Crystal record: RbHgInBr6 (P312)

This crystal was derived from CsHgInCl6 (P312) by replacing Cl by Br, then replacing Cs by Rb.

Structure relaxed by r2SCAN in our DFT code. Also run on that structure: the hybrid HSE06 (VASP). Relaxed separately: PBEsol (our DFT code) and the machine-learned potential PET-OMat-S+D3(BJ).

Computing times, on virtual CPUs of a shared AMD EPYC server
Method | k-points | One run
r2SCAN (our DFT code) | 4×4×3 | 39 s on 1 CPU
PBEsol (our DFT code) | 4×4×3 | 28 s on 1 CPU
r2SCAN+D3(BJ)-ATM (our DFT code) | 4×4×3 | 27 s on 1 CPU
TASK (VASP) | 4×4×3 | not given
DD-PBE0 (VASP) | 2×2×2 | not given
HSE06 (VASP) | 2×2×2 | not given
PET-OMat-S+D3(BJ) | n/a | under 1 s on 1 CPU
One run is the wall time to compute the 9-atom cell from scratch, at fixed geometry with those k-points, plus any analysis of its bands, orbitals and charges, which differs between methods. One run of DD-PBE0 (VASP) leaves out the run for its permittivity.

Spin-orbit coupling is left out of the properties listed below, though the crystal holds Hg. The formation energy's elemental references include the Br2 molecule.

Trigonal, P312 (No. 149), with a = 7.128 Å, c = 7.653 Å
Br 6l (0.6397, 0.0135, 0.293)
In 1f (2/3, 1/3, 1/2)
Rb 1a (0, 0, 0)
Hg 1d (1/3, 2/3, 1/2)

Rb has 6 Br at 3.45 Å; In has 6 Br at 2.70 Å; Hg has 6 Br at 2.82 Å.

At 0 K, r2SCAN finds no imaginary vibration at the zone centre, though PBEsol in the program VASP finds a vibration that is very soft or unstable.

Property | r2SCAN | HSE06 | PBEsol | PET-OMat-S+D3(BJ)
Band gap (eV) | 2.67 | 3.32 | 2.18 | n/a
Formation energy (eV/atom) | −1.203 | n/a | −1.056 | −1.165
Volume per atom (Å³) | 37.41 | n/a | 36.53 | 36.17
Mean static permittivity | 8.8 | n/a | 9.1 | n/a
Bulk modulus (GPa) | n/a | n/a | 13 | 14
Harmonic-mean electron mass (m_e) | 0.513 | n/a | 0.424 | n/a
Long-wavelength refractive index | 1.80 | n/a | 1.88 | n/a
Shear modulus (GPa) | n/a | n/a | 4 | 4

In r2SCAN the gap is nearly direct; the valence edge is mainly Br p. TASK in the program VASP disagrees on the harmonic-mean electron mass, giving 1.186 m_e. The hybrid DD-PBE0 in the program VASP disagrees on the band gap, giving 4.48 eV.